Magnetic moments of BaScCo2O5 (P4/nmm)

The starting structure is that of BaYMn2O5 (P4/nmm), with Mn replaced by Co, and Y replaced by Sc.

Method
VASP relaxed the atoms and the lattice in PBE+U, with PBE PAW potentials (O, Sc_sv, Co, Ba_sv_GW), a 520 eV cutoff, Gaussian smearing of 0.05 eV, U = 3.32 eV on Co d and 4×4×3 k-points along the computed cell's own vectors. r2SCAN was run once at that geometry, with no U, from the same starting spins. The spins are collinear and spin–orbit coupling is left out, so no moment has an orbital part. An atom's moment is the part within a sphere round it, so the atoms' moments needn't add up to the cell's. In a test, such moments on V to Ni lay typically 0.2 to 0.4 μB from measured ordered moments. In a test, a search of spin orders like the one below ended with antiparallel spins for three in four known antiferromagnets, and with parallel ones for seven in eight ferromagnets.

Computing times, on virtual CPUs of a shared server
Method | k-points | Work | Runs | Total CPU time
PBE+U (VASP) | 4×4×3 | 1 cell of 18 atoms, relaxed | 42 | 10 h
r2SCAN (VASP) | 4×4×3 | 1 cell of 18 atoms, fixed geometry | 1 | 2 h
A total includes any relaxation, mostly from another method's geometry, and further runs for band edges, spin states, other properties or references, whose cells and meshes can differ.

A machine-learned potential finds that the relaxed structure, once disturbed, distorts and gains about 86 meV per atom or more. The PBE+U formation energy is against the pure elements, each relaxed by the same method but with no U on Co. It includes the fitted corrections of Wang et al. (2021) that the Materials Project uses: −0.687 eV for each O and −1.638 eV for each Co. In a test on known compounds, such values lay typically 0.05 eV per atom from measured enthalpies, and over 0.18 in one case of ten. It doesn't show whether the crystal is stable against other compounds.

Results
Net spin moment of the 18-atom cell: PBE+U gives 2.00 μB, r2SCAN gives 1.99 μB
Formation energy: PBE+U gives −2.352 eV/atom
Volume: PBE+U gives 12.20 Å³ per atom

In PBE+U the state given has antiparallel spins that don't cancel, and a gap at the computed k-points. Its spins started with sizes of 4 μB on Co. The crystal was first relaxed from a start with parallel spins, and two other patterns of signs were then tried at that geometry. The lower lay 157 meV per atom of Co below the first state, so it was relaxed in its turn and is the one given. The first had parallel spins, with a net moment of 12.75 μB for this cell. An order that wasn't tried may lie lower. The relaxation kept the symmetry of the atoms and their starting spins. Any distortions of under 0.02 Å were then averaged out.

Structure
The crystal is tetragonal, P4/nmm (No. 129, origin choice 1), with a = 5.449 Å, c = 7.397 Å. These and the sites are of the conventional cell, and the computed one has 18 atoms.

Element | Site | Position | Spin moment in PBE+U (μB) | Spin moment in r2SCAN (μB)
O | 2c | 0, 1/2, 0.0048 | 0.22 | 0.22
O | 8j | 0.2458, 0.2542, 0.3226 | 0.07 | 0.06
Sc | 2b | 0, 0, 1/2 | 0.00 | 0.00
Co | 2c | 1/2, 0, 0.2840 | −2.46 | −2.31
Co | 2c | 0, 1/2, 0.2519 | 2.89 | 2.78
Ba | 2a | 0, 0, 0 | 0.00 | 0.00